Relaxed structures: SrF2

In SrF2, one F atom in 16 was replaced by O, S or Se. All runs used one cell of 24 atoms, in which the atoms and the lattice relaxed.

SrF2 (Fm-3m), relaxed in PBEsol (GPAW):
{"group": "Fm-3m", "cell": {"a": 5.737}, "sites": [["F", "8c", 0.25, 0.25, 0.25], ["Sr", "4a", 0, 0, 0]]}

O substituting for F in SrF2 (Fm-3m), 1 in 16, spin-polarized, relaxed in r2SCAN (VASP):
{"group": "F-43m", "cell": {"a": 11.616}, "sites": [["F", "4a", 0, 0, 0], ["F", "4b", 0, 0, 0.5], ["F", "4c", 0.25, 0.25, 0.25], ["F", "24f", 0, 0, 0.2502], ["F", "24g", 0.0005, 0.25, 0.25], ["O", "4d", 0.25, 0.25, 0.75], ["Sr", "16e", 0.1241, 0.1241, 0.6241], ["Sr", "16e", 0.1249, 0.1249, 0.1249]]}

O substituting for F in SrF2 (Fm-3m), 1 in 16, spin-polarized, relaxed in PBEsol (GPAW):
{"group": "F-43m", "cell": {"a": 11.494}, "sites": [["F", "4a", 0, 0, 0], ["F", "4b", 0, 0, 0.5], ["F", "4c", 0.25, 0.25, 0.25], ["F", "24f", 0, 0, 0.2501], ["F", "24g", 0.0004, 0.25, 0.25], ["O", "4d", 0.25, 0.25, 0.75], ["Sr", "16e", 0.1243, 0.1243, 0.6243], ["Sr", "16e", 0.1249, 0.1249, 0.1249]]}

S substituting for F in SrF2 (Fm-3m), 1 in 16, spin-polarized, relaxed in r2SCAN (VASP):
{"group": "F-43m", "cell": {"a": 11.826}, "sites": [["F", "4a", 0, 0, 0], ["F", "4b", 0, 0, 0.5], ["F", "4c", 0.25, 0.25, 0.25], ["F", "24f", 0, 0, 0.2533], ["F", "24g", 0.0065, 0.25, 0.25], ["S", "4d", 0.25, 0.25, 0.75], ["Sr", "16e", 0.117, 0.117, 0.617], ["Sr", "16e", 0.1255, 0.1255, 0.1255]]}

S substituting for F in SrF2 (Fm-3m), 1 in 16, spin-polarized, relaxed in PBEsol (GPAW):
{"group": "F-43m", "cell": {"a": 11.699}, "sites": [["F", "4a", 0, 0, 0], ["F", "4b", 0, 0, 0.5], ["F", "4c", 0.25, 0.25, 0.25], ["F", "24f", 0, 0, 0.253], ["F", "24g", 0.006, 0.25, 0.25], ["S", "4d", 0.25, 0.25, 0.75], ["Sr", "16e", 0.1172, 0.1172, 0.6172], ["Sr", "16e", 0.1255, 0.1255, 0.1255]]}

Se substituting for F in SrF2 (Fm-3m), 1 in 16, spin-polarized, relaxed in r2SCAN (VASP):
{"group": "F-43m", "cell": {"a": 11.9}, "sites": [["F", "4a", 0, 0, 0], ["F", "4b", 0, 0, 0.5], ["F", "4c", 0.25, 0.25, 0.25], ["F", "24f", 0, 0, 0.2546], ["F", "24g", 0.0088, 0.25, 0.25], ["Se", "4d", 0.25, 0.25, 0.75], ["Sr", "16e", 0.1152, 0.1152, 0.6152], ["Sr", "16e", 0.1259, 0.1259, 0.1259]]}

Se substituting for F in SrF2 (Fm-3m), 1 in 16, spin-polarized, relaxed in PBEsol (GPAW):
{"group": "F-43m", "cell": {"a": 11.77}, "sites": [["F", "4a", 0, 0, 0], ["F", "4b", 0, 0, 0.5], ["F", "4c", 0.25, 0.25, 0.25], ["F", "24f", 0, 0, 0.2543], ["F", "24g", 0.0081, 0.25, 0.25], ["Se", "4d", 0.25, 0.25, 0.75], ["Sr", "16e", 0.1153, 0.1153, 0.6153], ["Sr", "16e", 0.1258, 0.1258, 0.1258]]}
